Relaxed structures: Mg2PtAg

Films of Mg2PtAg with (110) faces were cut to different thicknesses. Each has the bulk's composition, and bare surfaces. Indices refer to the conventional cell of the ordered crystal (P4/mmm). The in-plane lattice was held at the bulk's, and all atoms relaxed.

The (110) surface of Mg2PtAg (P4/mmm), 4.4 Å film, relaxed in PBEsol (VASP):
8
Lattice="6.7806 0 0 0 4.4134 0 0 0 15.2081" pbc="T T F"
Mg 1.85 0 6.331
Mg 4.93 0 6.331
Ag 0 2.207 6.702
Pt 3.39 2.207 6.696
Ag 0 0 8.506
Pt 3.39 0 8.512
Mg 1.85 2.207 8.877
Mg 4.93 2.207 8.877

The (110) surface of Mg2PtAg (P4/mmm), 6.6 Å film, relaxed in PBEsol (VASP):
12
Lattice="6.7806 0 0 0 4.4134 0 0 0 17.4162" pbc="T T F"
Mg 1.866 0 6.382
Mg 4.914 0 6.382
Ag 0 2.207 6.642
Pt 3.39 2.207 6.66
Ag 0 0 8.708
Pt 3.39 0 8.708
Mg 1.809 2.207 8.708
Mg 4.972 2.207 8.708
Ag 0 2.207 10.774
Pt 3.39 2.207 10.756
Mg 1.866 0 11.034
Mg 4.914 0 11.034

The (110) surface of Mg2PtAg (P4/mmm), 8.8 Å film, relaxed in PBEsol (VASP):
16
Lattice="6.7806 0 0 0 4.4134 0 0 0 19.6243" pbc="T T F"
Mg 1.863 0 6.361
Mg 4.918 0 6.361
Ag 0 2.207 6.627
Pt 3.39 2.207 6.701
Ag 0 0 8.624
Pt 3.39 0 8.7
Mg 1.799 2.207 8.76
Mg 4.982 2.207 8.76
Mg 1.799 0 10.864
Mg 4.982 0 10.864
Pt 3.39 2.207 10.924
Ag 0 2.207 11
Pt 3.39 0 12.923
Ag 0 0 12.998
Mg 1.863 2.207 13.263
Mg 4.918 2.207 13.263
